Relaxed structures: Tl2Cu2HfSe4

One point defect at a time was put into Tl2Cu2HfSe4: Cu vacancy; Se vacancy (4-fold site); Tl vacancy. The perfect cell has 27 atoms. Its lattice was held, and the atoms relaxed.

Tl2Cu2HfSe4 (C2/m), relaxed in r2SCAN:
{"group": "C2/m", "cell": {"a": 14.384, "b": 3.907, "c": 7.969, "beta": 109.03}, "sites": [["Cu", "4i", 0.1847, 0.5, 0.9869], ["Hf", "2a", 0, 0, 0], ["Se", "4i", 0.0181, 0.5, 0.7782], ["Se", "4i", 0.1947, 0, 0.1815], ["Tl", "4i", 0.1396, 0, 0.5753]]}

A neutral Cu vacancy in Tl2Cu2HfSe4 (C2/m), 27-atom cell, relaxed in r2SCAN:
26
Lattice="-2.5889 -3.9072 7.5371 4.6032 1.9536 7.5284 -7.192 5.8607 0.0087" pbc="T T T"
Se -0.864 1.951 1.659
Tl -3.064 3.932 3.216
Tl -3.103 0.001 3.294
Tl 0.57 -0.015 4.302
Se -1.767 -1.941 5.871
Se -1.748 1.954 5.884
Se -1.771 5.849 5.867
Se -4.968 0.045 6.196
Se 2.272 1.951 6.198
Se -4.966 3.865 6.199
Cu -7.089 0.047 7.456
Hf -2.658 0.018 7.547
Cu 0.141 1.956 7.475
Cu -7.082 3.861 7.461
Hf -2.66 3.886 7.545
Cu 1.891 -0.044 7.581
Hf -9.691 1.956 7.561
Cu 1.885 3.95 7.574
Se -0.259 -0.008 8.871
Se -7.442 1.951 8.904
Se -0.26 3.92 8.869
Se -3.435 1.952 9.199
Se -3.446 5.865 9.201
Tl -5.633 3.872 10.711
Tl -2.037 0.028 11.833
Tl -2.068 3.898 11.854

A neutral Cu vacancy in Tl2Cu2HfSe4 (C2/m), 27-atom cell, relaxed in PBEsol:
26
Lattice="-2.5198 -3.843 7.4237 4.5384 1.9215 7.4351 -7.0581 5.7646 -0.0114" pbc="T T T"
Se -0.836 1.917 1.686
Tl -2.992 3.869 3.179
Tl -3.023 0.005 3.27
Tl 0.58 -0.035 4.243
Se -1.732 -1.909 5.728
Se -1.7 1.922 5.741
Se -1.742 5.754 5.724
Se -4.863 0.084 6.091
Se 2.246 1.919 6.08
Se -4.863 3.759 6.096
Cu -6.99 0.025 7.309
Cu 0.116 1.925 7.339
Cu -6.983 3.818 7.321
Hf -2.55 0.007 7.439
Hf -9.5 1.926 7.433
Hf -2.553 3.83 7.436
Cu 1.921 -0.048 7.487
Cu 1.921 3.891 7.484
Se -0.217 0.003 8.788
Se -7.264 1.917 8.772
Se -0.216 3.851 8.784
Se -3.354 1.919 9.09
Se -3.351 5.773 9.11
Tl -5.495 3.808 10.539
Tl -2.029 3.824 11.643
Tl -1.974 0.05 11.667

A neutral Se vacancy (4-fold site) in Tl2Cu2HfSe4 (C2/m), 27-atom cell, relaxed in r2SCAN:
26
Lattice="-2.5889 -3.9072 7.5371 4.6032 1.9536 7.5284 -7.192 5.8607 0.0087" pbc="T T T"
Se -0.723 1.871 1.711
Tl -3.538 4.295 2.631
Tl -6.58 1.976 4.321
Tl 0.462 -0.06 4.431
Se -1.717 -1.979 5.882
Se -1.725 1.896 5.859
Se -1.677 5.835 5.919
Se 2.284 1.934 6.127
Se -4.861 3.912 6.25
Se -4.983 0.007 6.357
Cu -7.216 0.94 7.367
Cu 0.125 1.856 7.442
Hf -2.604 -0.06 7.517
Hf 4.494 1.924 7.459
Hf -2.579 3.856 7.517
Cu 2.011 0.028 7.678
Cu -7.285 3.385 7.709
Cu 2 3.816 7.696
Cu -5.168 2.083 7.827
Se -0.19 -0.179 8.831
Se -0.179 3.868 8.851
Se -3.291 5.866 9.237
Se -3.264 1.917 9.267
Tl -5.727 3.764 10.524
Tl 1.406 1.94 10.729
Tl -2.149 0.011 11.871

A neutral Se vacancy (4-fold site) in Tl2Cu2HfSe4 (C2/m), 27-atom cell, relaxed in PBEsol:
26
Lattice="-2.5198 -3.843 7.4237 4.5384 1.9215 7.4351 -7.0581 5.7646 -0.0114" pbc="T T T"
Tl -3.221 4.116 2.813
Tl 0.455 -0.045 4.338
Se -1.671 1.917 5.719
Se -1.655 -1.935 5.766
Se 2.256 1.927 6.009
Se -4.857 0.009 6.162
Se -4.843 3.826 6.164
Cu 0.117 1.913 7.347
Hf -2.553 -0.006 7.388
Hf 4.429 1.918 7.38
Hf -2.539 3.848 7.379
Cu -7.1 0.65 7.487
Cu -7.099 3.209 7.494
Cu 2.01 0.059 7.57
Cu 2.012 3.782 7.58
Cu -5.013 1.921 7.691
Se -0.162 -0.145 8.699
Se -0.156 3.97 8.706
Se -3.226 -1.955 9.148
Se -3.227 5.791 9.144
Se -3.137 1.921 9.158
Tl -5.677 3.625 10.265
Tl 1.406 1.917 10.536
Tl -2.056 0.017 11.66
Tl -2.007 3.855 11.705
Se -4.164 1.933 13.201

A neutral Tl vacancy in Tl2Cu2HfSe4 (C2/m), 27-atom cell, relaxed in r2SCAN:
26
Lattice="-2.5889 -3.9072 7.5371 4.6032 1.9536 7.5284 -7.192 5.8607 0.0087" pbc="T T T"
Tl -3.161 3.932 3.249
Tl -2.904 0.012 3.329
Se -1.746 -1.962 5.87
Se -1.742 1.96 5.875
Se -1.742 5.862 5.878
Se -4.922 0.003 6.166
Se 2.242 1.918 6.166
Se -4.959 3.943 6.154
Cu -7.051 0.002 7.475
Hf -2.564 -0.005 7.517
Cu 0.117 1.94 7.463
Hf 4.559 1.963 7.527
Cu -7.091 3.925 7.472
Hf -2.657 3.903 7.515
Cu 1.936 -0.011 7.625
Cu -5.29 1.984 7.585
Cu 1.925 3.89 7.582
Se -0.234 0.008 8.901
Se -7.442 1.958 8.881
Se -0.246 3.9 8.869
Se -3.422 -1.941 9.202
Se -3.436 1.947 9.197
Se -3.413 5.858 9.22
Tl -5.741 3.859 10.826
Tl -2.115 -0.098 11.828
Tl -2.103 3.996 11.795

A neutral Tl vacancy in Tl2Cu2HfSe4 (C2/m), 27-atom cell, relaxed in PBEsol:
26
Lattice="-2.5198 -3.843 7.4237 4.5384 1.9215 7.4351 -7.0581 5.7646 -0.0114" pbc="T T T"
Se -0.808 1.936 1.686
Tl -3.063 3.862 3.195
Tl -2.856 0.013 3.258
Se -1.7 -1.929 5.732
Se -1.7 1.929 5.737
Se -4.82 0.004 6.033
Se -4.862 3.883 6.025
Se 2.207 1.877 6.055
Cu -6.94 0.005 7.33
Cu 0.094 1.908 7.342
Cu -6.979 3.859 7.337
Hf -2.496 -0.006 7.402
Hf 4.496 1.934 7.428
Hf -2.588 3.837 7.402
Cu 1.956 -0.012 7.55
Cu -5.136 1.953 7.483
Cu 1.946 3.824 7.493
Se -0.204 0.009 8.812
Se -7.278 1.924 8.772
Se -0.214 3.837 8.774
Se -3.339 1.912 9.106
Se -3.31 5.765 9.132
Tl -5.568 3.805 10.647
Tl -2.039 3.914 11.628
Tl -2.049 -0.082 11.663
Se -4.22 1.922 13.162
